Relaxed structures: BaSrZr2O6

A uniaxial stress strained BaSrZr2O6 along [001]. Positive strain is tensile. Indices refer to the conventional cell of the ordered crystal (Imm2). The atoms and the rest of the lattice relaxed, so that the only stress is the imposed one.

BaSrZr2O6 (Imm2), relaxed in PBE (Quantum ESPRESSO):
{"group": "Imm2", "cell": {"a": 5.928, "b": 8.338, "c": 5.934}, "sites": [["Ba", "2b", 0, 0.5, 0.9992], ["O", "2a", 0, 0, 0.5724], ["O", "2b", 0, 0.5, 0.452], ["O", "8e", 0.2418, 0.2177, 0.2407], ["Sr", "2a", 0, 0, 0.0113], ["Zr", "4d", 0, 0.2498, 0.5012]]}

BaSrZr2O6 (Imm2), -1.2% uniaxial strain along [001], relaxed in PBE (Quantum ESPRESSO):
{"group": "Imm2", "cell": {"a": 5.953, "b": 8.361, "c": 5.863}, "sites": [["Ba", "2b", 0, 0.5, 0.0019], ["O", "2a", 0, 0, 0.4276], ["O", "2b", 0, 0.5, 0.5465], ["O", "8e", 0.2413, 0.2176, 0.7597], ["Sr", "2a", 0, 0, 0.9875], ["Zr", "4d", 0, 0.2497, 0.4988]]}

BaSrZr2O6 (Imm2), -1.2% uniaxial strain along [001], relaxed in r2SCAN (VASP):
{"group": "Imm2", "cell": {"a": 5.918, "b": 8.314, "c": 5.835}, "sites": [["Ba", "2b", 0, 0.5, 0.0018], ["O", "2a", 0, 0, 0.4294], ["O", "2b", 0, 0.5, 0.5465], ["O", "8e", 0.2418, 0.2182, 0.7589], ["Sr", "2a", 0, 0, 0.9887], ["Zr", "4d", 0, 0.2497, 0.4989]]}

BaSrZr2O6 (Imm2), +1.2% uniaxial strain along [001], relaxed in PBE (Quantum ESPRESSO):
{"group": "Imm2", "cell": {"a": 5.905, "b": 8.317, "c": 6.006}, "sites": [["Ba", "2b", 0, 0.5, 0.0004], ["O", "2a", 0, 0, 0.572], ["O", "2b", 0, 0.5, 0.4506], ["O", "8e", 0.2423, 0.2178, 0.241], ["Sr", "2a", 0, 0, 0.0105], ["Zr", "4d", 0, 0.2498, 0.5013]]}

BaSrZr2O6 (Imm2), +1.2% uniaxial strain along [001], relaxed in r2SCAN (VASP):
{"group": "Imm2", "cell": {"a": 5.869, "b": 8.27, "c": 5.977}, "sites": [["Ba", "2b", 0, 0.5, 0.0004], ["O", "2a", 0, 0, 0.5709], ["O", "2b", 0, 0.5, 0.4506], ["O", "8e", 0.2428, 0.2183, 0.2418], ["Sr", "2a", 0, 0, 0.0087], ["Zr", "4d", 0, 0.2497, 0.501]]}

BaSrZr2O6 (Imm2), +2.4% uniaxial strain along [001], relaxed in PBE (Quantum ESPRESSO):
{"group": "Imm2", "cell": {"a": 5.884, "b": 8.298, "c": 6.077}, "sites": [["Ba", "2b", 0, 0.5, 0.0018], ["O", "2a", 0, 0, 0.5711], ["O", "2b", 0, 0.5, 0.4493], ["O", "8e", 0.2427, 0.218, 0.241], ["Sr", "2a", 0, 0, 0.0103], ["Zr", "4d", 0, 0.2499, 0.5016]]}

BaSrZr2O6 (Imm2), +2.4% uniaxial strain along [001], relaxed in r2SCAN (VASP):
{"group": "Imm2", "cell": {"a": 5.847, "b": 8.251, "c": 6.048}, "sites": [["Ba", "2b", 0, 0.5, 0.0016], ["O", "2a", 0, 0, 0.5706], ["O", "2b", 0, 0.5, 0.4493], ["O", "8e", 0.2433, 0.2184, 0.2421], ["Sr", "2a", 0, 0, 0.0079], ["Zr", "4d", 0, 0.2497, 0.5011]]}

BaSrZr2O6 (Imm2), +2.4% uniaxial strain along [001], other dimensions held, relaxed in PBE (Quantum ESPRESSO):
{"group": "Imm2", "cell": {"a": 5.928, "b": 8.338, "c": 6.077}, "sites": [["Ba", "2b", 0, 0.5, 0.0016], ["O", "2a", 0, 0, 0.5685], ["O", "2b", 0, 0.5, 0.4512], ["O", "8e", 0.2428, 0.219, 0.241], ["Sr", "2a", 0, 0, 0.0112], ["Zr", "4d", 0, 0.25, 0.5018]]}

BaSrZr2O6 (Imm2), +2.4% uniaxial strain along [001], other dimensions held, relaxed in r2SCAN (VASP):
{"group": "Imm2", "cell": {"a": 5.893, "b": 8.291, "c": 6.048}, "sites": [["Ba", "2b", 0, 0.5, 0.0013], ["O", "2a", 0, 0, 0.5679], ["O", "2b", 0, 0.5, 0.4515], ["O", "8e", 0.2433, 0.2196, 0.2421], ["Sr", "2a", 0, 0, 0.0085], ["Zr", "4d", 0, 0.2498, 0.5011]]}
